Relaxed structures: Mo3WO12

In Mo3WO12, every O atom was replaced by S or Se. Each began in the structure of Mo3WO12, and the atoms and the lattice relaxed within its symmetry.

Mo3WO12 (P1), relaxed in r2SCAN (our DFT code):
16
Lattice="5.2759 0.0017 0.0637 0.0016 5.1441 0.0053 -0.1111 0.0072 7.7915" pbc="T T T"
O 4.01 1.68 0.085
Mo 1.266 3.983 1.632
O 2.427 0.171 1.67
O 5.02 4.912 1.701
Mo 3.956 1.406 2.343
O 0.2 2.335 2.257
O 2.793 2.74 2.283
O 1.212 4.249 3.865
O 3.85 0.88 3.976
W 1.258 3.78 5.542
O 0.079 2.416 5.556
O 2.771 2.78 5.588
O 2.347 0.21 6.172
Mo 3.85 1.208 6.229
O 5.035 4.998 6.209
O 1.258 3.475 7.774

Mo3WO12 (P1), relaxed in LDA (SIESTA):
16
Lattice="5.1743 0.0005 0.0677 0.0004 4.97 0.0024 -0.0998 0.0028 7.5296" pbc="T T T"
O 3.98 1.739 0.128
O 2.313 0.296 1.545
Mo 1.244 3.824 1.589
O 4.84 4.696 1.571
Mo 3.876 1.333 2.26
O 0.281 2.207 2.254
O 2.81 2.778 2.286
O 1.14 4.217 3.697
O 3.729 0.732 3.887
O 0.182 2.18 5.291
O 2.826 2.753 5.32
W 1.239 3.664 5.366
O 2.209 0.269 6.041
Mo 3.786 1.184 6.013
O 4.848 4.677 6.079
O 1.294 3.238 7.473

Mo3WS12 (P1), relaxed in PBEsol (our DFT code):
16
Lattice="5.7546 0 0.0821 0 5.7551 -0.0009 -0.1181 -0.0042 11.8051" pbc="T T T"
S 1.456 4.298 0.212
Mo 1.421 4.303 2.31
S 2.199 0.639 2.976
S 0.625 2.213 2.956
S 3.502 3.517 2.999
S 5.076 5.091 3.015
Mo 4.28 1.426 3.664
S 4.248 1.421 5.76
S 1.386 4.329 6.114
W 1.357 4.325 8.227
S 2.139 0.65 8.896
S 0.556 2.244 8.869
S 3.428 3.533 8.908
S 5.022 5.116 8.938
Mo 4.215 1.448 9.574
S 4.183 1.454 11.671

Mo3WS12 (P1), relaxed in HSE06 (our DFT code) (doubtful: it relaxed to a cell whose proportions differ from the given one's by over 8%):
16
Lattice="5.7507 0.0001 0.0576 0 5.751 0.0005 -0.1859 -0.0011 13.1228" pbc="T T T"
S 1.413 4.322 0.538
Mo 1.392 4.322 2.615
S 2.149 0.682 3.301
S 0.621 2.211 3.285
S 3.496 3.558 3.315
S 5.025 5.087 3.329
Mo 4.254 1.447 4.001
S 4.233 1.446 6.076
S 1.332 4.304 7.091
W 1.311 4.304 9.189
S 2.073 0.651 9.87
S 0.536 2.205 9.854
S 3.403 3.535 9.884
S 4.957 5.072 9.899
Mo 4.173 1.428 10.563
S 4.153 1.427 12.638

Mo3WSe12 (P-1), relaxed in PBEsol (our DFT code):
{"group": "P-1", "cell": {"a": 6.218, "b": 6.334, "c": 8.919, "alpha": 89.84, "beta": 89.89, "gamma": 86.85}, "sites": [["Mo", "1d", 0.5, 0, 0], ["Mo", "1f", 0.5, 0, 0.5], ["Mo", "1g", 0, 0.5, 0.5], ["Se", "2i", 0.1067, 0.3769, 0.7505], ["Se", "2i", 0.1623, 0.1676, 0.1017], ["Se", "2i", 0.1629, 0.1669, 0.4002], ["Se", "2i", 0.3315, 0.0237, 0.7508], ["Se", "2i", 0.364, 0.6417, 0.0498], ["Se", "2i", 0.3645, 0.6412, 0.4535], ["W", "1c", 0, 0.5, 0]]}

Mo3WSe12 (P-1), relaxed in HSE06 (our DFT code):
{"group": "P-1", "cell": {"a": 6.346, "b": 6.363, "c": 8.992, "alpha": 89.89, "beta": 89.95, "gamma": 85.68}, "sites": [["Mo", "1d", 0.5, 0, 0], ["Mo", "1f", 0.5, 0, 0.5], ["Mo", "1g", 0, 0.5, 0.5], ["Se", "2i", 0.0716, 0.3532, 0.7509], ["Se", "2i", 0.1725, 0.1755, 0.1084], ["Se", "2i", 0.1733, 0.1743, 0.3929], ["Se", "2i", 0.3542, 0.0695, 0.7502], ["Se", "2i", 0.357, 0.6445, 0.0013], ["Se", "2i", 0.3573, 0.642, 0.4996], ["W", "1c", 0, 0.5, 0]]}

Mo3WSe12 (P-1), relaxed in LDA (SIESTA):
{"group": "P-1", "cell": {"a": 6.151, "b": 6.295, "c": 8.869, "alpha": 89.92, "beta": 89.92, "gamma": 88.17}, "sites": [["Mo", "1d", 0.5, 0, 0], ["Mo", "1f", 0.5, 0, 0.5], ["Mo", "1g", 0, 0.5, 0.5], ["Se", "2i", 0.128, 0.3916, 0.7506], ["Se", "2i", 0.153, 0.1585, 0.4059], ["Se", "2i", 0.153, 0.1598, 0.0962], ["Se", "2i", 0.3255, 0.9999, 0.7506], ["Se", "2i", 0.363, 0.6439, 0.0654], ["Se", "2i", 0.3639, 0.6432, 0.4367], ["W", "1c", 0, 0.5, 0]]}
